Relaxed structures: CaSO4

Films of CaSO4 with (110) faces were cut to different thicknesses. Each has the bulk's composition, and bare surfaces. Indices refer to the conventional cell of the ordered crystal (F-43m). The in-plane lattice was held at the bulk's, and all atoms relaxed.

The (110) surface of CaSO4 (F-43m), 6.0 Å film, relaxed in PBE (Quantum ESPRESSO):
12
Lattice="8.5157 0 0 0 6.0215 0 0 0 18.4473" pbc="T T F"
O 2.944 3.011 7.795
O 5.072 1.806 7.934
O 5.072 4.216 7.934
S 4.318 3.011 8.368
Ca 6.112 0 8.631
O 8.416 0 8.584
Ca 1.854 3.011 9.816
O 4.158 3.011 9.863
S 0.06 0 10.08
O 0.814 1.205 10.513
O 0.814 4.817 10.513
O 7.202 0 10.653

The (110) surface of CaSO4 (F-43m), 9.1 Å film, relaxed in PBE (Quantum ESPRESSO):
18
Lattice="8.5157 0 0 0 6.0215 0 0 0 21.4641" pbc="T T F"
O 3.233 3.011 6.644
O 5.136 1.81 7.606
O 5.136 4.212 7.606
S 4.226 3.011 7.689
Ca 6.192 0 7.923
O 3.627 3.011 9.062
O 7.689 0 9.521
S 0.043 0 10.732
O 0.887 1.212 10.732
Ca 2.217 3.011 10.732
O 0.887 4.809 10.732
O 7.689 0 11.943
O 3.627 3.011 12.402
Ca 6.192 0 13.541
S 4.226 3.011 13.776
O 5.136 1.81 13.858
O 5.136 4.212 13.858
O 3.233 3.011 14.82
